Relaxed structures: Be5Fe2Al4

In Be5Fe2Al4, one Be atom in 15 (site 3 of 3) was replaced by Li or Zn. All runs used one cell of 33 atoms, in which the atoms and the lattice relaxed.

Li substituting for Be (site 3 of 3) in Be5Fe2Al4 (C2/m), 1 in 15, relaxed in PBE (GPAW):
{"group": "C2/m", "cell": {"a": 7.586, "b": 13.172, "c": 7.852, "beta": 103.51}, "sites": [["Al", "4i", 0.0543, 0.5, 0.1974], ["Al", "4i", 0.082, 0, 0.6935], ["Al", "8j", 0.0552, 0.1662, 0.199], ["Al", "8j", 0.0818, 0.3324, 0.6957], ["Be", "4e", 0.25, 0.25, 0], ["Be", "4f", 0.25, 0.25, 0.5], ["Be", "4g", 0, 0.33, 0], ["Be", "8j", 0.2401, 0.4162, 0.9924], ["Be", "8j", 0.2439, 0.4164, 0.4951], ["Fe", "4i", 0.2368, 0, 0.2563], ["Fe", "8j", 0.2294, 0.334, 0.2458], ["Li", "2a", 0, 0, 0]]}

Zn substituting for Be (site 3 of 3) in Be5Fe2Al4 (C2/m), 1 in 15, relaxed in PBE (GPAW):
{"group": "C2/m", "cell": {"a": 7.606, "b": 13.206, "c": 7.877, "beta": 103.83}, "sites": [["Al", "4i", 0.0537, 0.5, 0.1959], ["Al", "4i", 0.0833, 0, 0.6905], ["Al", "8j", 0.054, 0.1677, 0.2041], ["Al", "8j", 0.0828, 0.3337, 0.6957], ["Be", "4e", 0.25, 0.25, 0], ["Be", "4f", 0.25, 0.25, 0.5], ["Be", "4g", 0, 0.3298, 0], ["Be", "8j", 0.2385, 0.4158, 0.9946], ["Be", "8j", 0.2432, 0.4164, 0.4951], ["Fe", "4i", 0.2374, 0, 0.2576], ["Fe", "8j", 0.2288, 0.3331, 0.2467], ["Zn", "2a", 0, 0, 0]]}
